Relaxed structures: Hf3SSe5

Hydrostatic pressure was applied to Hf3SSe5. The atoms and the lattice relaxed at each pressure.

Hf3SSe5 (P3m1), relaxed in r2SCAN+rVV10 (VASP):
{"group": "P3m1", "cell": {"a": 3.728, "c": 18.462}, "sites": [["Hf", "1b", "1/3", "2/3", 0.3325], ["Hf", "1b", "1/3", "2/3", 0.6696], ["Hf", "1b", "1/3", "2/3", 0.9939], ["S", "1a", 0, 0, 0.92], ["Se", "1a", 0, 0, 0.2477], ["Se", "1a", 0, 0, 0.5849], ["Se", "1c", "2/3", "1/3", 0.0798], ["Se", "1c", "2/3", "1/3", 0.4172], ["Se", "1c", "2/3", "1/3", 0.7544]]}

Hf3SSe5 (P3m1), at 1 GPa, relaxed in PBE+D3(BJ) (VASP):
{"group": "P3m1", "cell": {"a": 3.676, "c": 17.784}, "sites": [["Hf", "1b", "1/3", "2/3", 0.3324], ["Hf", "1b", "1/3", "2/3", 0.6695], ["Hf", "1b", "1/3", "2/3", 0.9938], ["S", "1a", 0, 0, 0.9158], ["Se", "1a", 0, 0, 0.2427], ["Se", "1a", 0, 0, 0.5798], ["Se", "1c", "2/3", "1/3", 0.0848], ["Se", "1c", "2/3", "1/3", 0.4221], ["Se", "1c", "2/3", "1/3", 0.7591]]}

Hf3SSe5 (P3m1), at 2 GPa, relaxed in PBE+D3(BJ) (VASP):
{"group": "P3m1", "cell": {"a": 3.658, "c": 17.569}, "sites": [["Hf", "1b", "1/3", "2/3", 0.3324], ["Hf", "1b", "1/3", "2/3", 0.6696], ["Hf", "1b", "1/3", "2/3", 0.9937], ["S", "1a", 0, 0, 0.9145], ["Se", "1a", 0, 0, 0.2414], ["Se", "1a", 0, 0, 0.5786], ["Se", "1c", "2/3", "1/3", 0.086], ["Se", "1c", "2/3", "1/3", 0.4233], ["Se", "1c", "2/3", "1/3", 0.7605]]}

Hf3SSe5 (P3m1), at 4 GPa, relaxed in PBE+D3(BJ) (VASP):
{"group": "P3m1", "cell": {"a": 3.624, "c": 17.248}, "sites": [["Hf", "1b", "1/3", "2/3", 0.3323], ["Hf", "1b", "1/3", "2/3", 0.6697], ["Hf", "1b", "1/3", "2/3", 0.9937], ["S", "1a", 0, 0, 0.9124], ["Se", "1a", 0, 0, 0.2394], ["Se", "1a", 0, 0, 0.5766], ["Se", "1c", "2/3", "1/3", 0.0879], ["Se", "1c", "2/3", "1/3", 0.4253], ["Se", "1c", "2/3", "1/3", 0.7625]]}

Hf3SSe5 (P3m1), at 4 GPa, relaxed in r2SCAN+rVV10 (VASP):
{"group": "P3m1", "cell": {"a": 3.665, "c": 17.472}, "sites": [["Hf", "1b", "1/3", "2/3", 0.3323], ["Hf", "1b", "1/3", "2/3", 0.6698], ["Hf", "1b", "1/3", "2/3", 0.9937], ["S", "1a", 0, 0, 0.9149], ["Se", "1a", 0, 0, 0.2423], ["Se", "1a", 0, 0, 0.5798], ["Se", "1c", "2/3", "1/3", 0.0849], ["Se", "1c", "2/3", "1/3", 0.4224], ["Se", "1c", "2/3", "1/3", 0.7598]]}
